Relaxed structures: In5Al3As4Sb4

One point defect at a time was put into In5Al3As4Sb4: As vacancy (site 1 of 4); O interstitial. The perfect cell has 48 atoms. Its lattice was held, and the atoms relaxed.

A neutral As vacancy (site 1 of 4) in In5Al3As4Sb4 (R3m), 48-atom cell, spin-polarized, relaxed in r2SCAN:
47
Lattice="0 -7.5735 0 -6.5588 3.7867 0 2.1863 -1.2622 -28.5811" pbc="T T T"
As 0.092 -5.081 -28.568
As -2.112 -1.326 -28.568
Al 0.013 -2.595 -28.053
Al -4.306 -2.5 -28.053
Al -1.513 0.874 -27.654
As -4.279 -2.646 -25.561
As 0.152 -2.545 -25.561
As -2.106 1.216 -25.362
In -2.045 -3.774 -24.622
In -4.313 -0.128 -24.622
In 0.132 -0.076 -24.535
Sb -2.117 -3.813 -21.751
Sb -4.315 -0.047 -21.751
Sb 0.064 -0.037 -21.695
Al 0.057 -5.071 -20.818
Al -2.138 -1.301 -20.818
Al -4.299 2.482 -20.838
Sb -4.337 2.504 -18.158
Sb 0.025 -5.06 -18.143
Sb -2.164 -1.278 -18.143
In -4.354 -2.545 -17.01
In 0.027 -2.53 -17.01
In -2.16 1.247 -17.004
As -4.383 -2.525 -14.361
As -0.004 -2.515 -14.361
As -2.189 1.264 -14.358
In -2.194 -3.781 -13.477
In -4.382 0.004 -13.477
In -0.01 0.006 -13.45
Sb -2.24 -3.759 -10.632
Sb -4.423 0.033 -10.632
Sb -0.064 0.037 -10.596
In -0.051 -4.997 -9.463
In -2.257 -1.244 -9.463
In -4.427 2.556 -9.473
Sb -0.086 -4.948 -6.627
Sb -2.317 -1.239 -6.627
Sb -4.45 2.569 -6.638
Al -2.24 1.293 -5.77
Al -4.527 -2.499 -5.681
Al -0.099 -2.403 -5.681
As -2.25 1.299 -3.32
As -4.656 -2.528 -3.209
As -0.139 -2.277 -3.209
In -2.327 -3.706 -2.663
In -4.513 0.081 -2.663
In -0.34 0.196 -1.678

A neutral As vacancy (site 1 of 4) in In5Al3As4Sb4 (R3m), 48-atom cell, spin-polarized, relaxed in PBEsol (doubtful):
47
Lattice="0 -7.547 0 -6.5359 3.7735 0 2.1786 -1.2578 -28.4531" pbc="T T T"
As 0.119 -5.046 -28.431
As -2.106 -1.354 -28.431
Al -4.301 -2.556 -27.978
Al 0.063 -2.544 -27.978
Al -1.484 0.857 -27.536
As -4.269 -2.643 -25.477
As 0.154 -2.529 -25.477
As -2.102 1.214 -25.244
In -2.038 -3.752 -24.543
In -4.306 -0.132 -24.543
In 0.13 -0.075 -24.44
Sb -2.112 -3.795 -21.678
Sb -4.305 -0.047 -21.678
Sb 0.06 -0.035 -21.609
Al -4.284 2.473 -20.767
Al 0.053 -5.049 -20.741
Al -2.137 -1.295 -20.741
Sb 0.018 -5.039 -18.068
Sb -2.162 -1.27 -18.068
Sb -4.326 2.498 -18.087
In -4.344 -2.534 -16.939
In 0.023 -2.518 -16.939
In -2.158 1.246 -16.929
As -4.369 -2.517 -14.296
As -0.005 -2.505 -14.296
As -2.182 1.26 -14.29
In -2.186 -3.766 -13.421
In -4.367 0.003 -13.421
In -0.011 0.006 -13.388
Sb -2.225 -3.75 -10.584
Sb -4.401 0.028 -10.584
Sb -0.061 0.035 -10.542
In -0.045 -4.978 -9.398
In -2.247 -1.245 -9.398
In -4.407 2.544 -9.416
Sb -0.079 -4.926 -6.579
Sb -2.309 -1.242 -6.579
Sb -4.426 2.555 -6.598
Al -2.224 1.284 -5.726
Al -4.513 -2.499 -5.628
Al -0.092 -2.389 -5.628
As -2.239 1.293 -3.279
As -4.666 -2.525 -3.161
As -0.147 -2.244 -3.161
In -2.331 -3.686 -2.632
In -4.509 0.089 -2.632
In -0.359 0.207 -1.613

A neutral O interstitial in In5Al3As4Sb4 (R3m), 48-atom cell, relaxed in r2SCAN:
49
Lattice="0 -7.5735 0 -6.5588 3.7867 0 2.1863 -1.2622 -28.5811" pbc="T T T"
As -0.051 -5.058 -28.422
As -2.23 -1.274 -28.442
As 2.143 -1.275 -28.441
Al -4.417 -2.536 -27.791
Al -0.044 -2.533 -27.783
Al -2.233 1.249 -27.783
As -4.416 -2.535 -25.351
As -0.04 -2.535 -25.343
As -2.228 1.247 -25.343
In -2.23 -3.798 -24.512
In -4.412 -0.014 -24.499
In -0.038 -0.012 -24.499
Sb -2.225 -3.798 -21.695
Sb -4.399 -0.019 -21.677
Sb -0.024 -0.015 -21.677
Al -0.041 -5.056 -20.84
Al -2.207 -1.28 -20.82
Al -4.398 2.503 -20.815
Sb -0.062 -5.04 -18.201
Sb -2.191 -1.299 -18.174
Sb -4.372 2.502 -18.167
In -4.435 -2.515 -17.15
In 0.009 -2.535 -17.056
In -2.195 1.212 -17.066
As -4.396 -2.521 -14.545
As 0.062 -2.556 -14.427
As -2.136 1.192 -14.441
In -2.193 -3.805 -13.856
In -4.317 -0.051 -13.579
In 0.068 -0.039 -13.577
O -2.796 -3.595 -11.939
Sb -4.293 -0.053 -10.73
Sb 0.074 -0.093 -10.728
Sb -2.217 -3.815 -10.11
In 0.138 -5.162 -9.583
In -2.12 -1.159 -9.424
In -4.461 2.363 -9.388
Sb -0.046 -5.064 -6.738
Sb -2.237 -1.232 -6.626
Sb -4.466 2.487 -6.599
Al -0.082 -2.562 -5.774
Al -4.437 -2.527 -5.815
Al -2.229 1.28 -5.78
As -4.423 -2.534 -3.367
As -0.065 -2.55 -3.336
As -2.23 1.267 -3.34
In -2.249 -3.793 -2.48
In -4.42 -0.012 -2.509
In -0.047 -0.013 -2.509

A neutral O interstitial in In5Al3As4Sb4 (R3m), 48-atom cell, relaxed in PBEsol:
49
Lattice="0 -7.547 0 -6.5359 3.7735 0 2.1786 -1.2578 -28.4531" pbc="T T T"
As -0.054 -5.04 -28.286
As -2.223 -1.269 -28.311
As 2.134 -1.271 -28.31
Al -4.403 -2.527 -27.679
Al -0.045 -2.524 -27.669
Al -2.227 1.243 -27.668
As -4.401 -2.526 -25.238
As -0.039 -2.527 -25.228
As -2.22 1.241 -25.227
In -2.223 -3.785 -24.409
In -4.397 -0.015 -24.392
In -0.037 -0.013 -24.393
Sb -2.217 -3.787 -21.604
Sb -4.38 -0.021 -21.582
Sb -0.02 -0.018 -21.583
Al -0.039 -5.04 -20.753
Al -2.196 -1.278 -20.729
Al -4.379 2.492 -20.721
Sb -0.066 -5.021 -18.12
Sb -2.179 -1.297 -18.089
Sb -4.355 2.491 -18.078
In -4.422 -2.504 -17.075
In 0.011 -2.528 -16.968
In -2.185 1.205 -16.98
As -4.366 -2.514 -14.479
As -2.108 1.186 -14.366
As 0.077 -2.557 -14.35
In -2.175 -3.794 -13.78
In 0.088 -7.593 -13.516
In -4.282 -0.054 -13.516
O -2.861 -3.571 -11.883
Sb -4.258 -0.057 -10.683
Sb 0.102 -0.103 -10.684
Sb -2.214 -3.798 -10.063
In 0.138 -5.141 -9.568
In -2.092 -1.145 -9.38
In -4.437 2.341 -9.324
Sb -0.06 -5.039 -6.736
Sb -2.239 -1.22 -6.598
Sb -4.464 2.482 -6.555
Al -2.226 -6.261 -5.757
Al -0.099 -2.556 -5.75
Al -4.437 -2.507 -5.802
As -4.414 -2.521 -3.355
As -0.072 -2.542 -3.314
As -2.225 1.266 -3.32
In -2.25 -3.776 -2.465
In -4.408 -0.01 -2.499
In -0.05 -0.011 -2.498
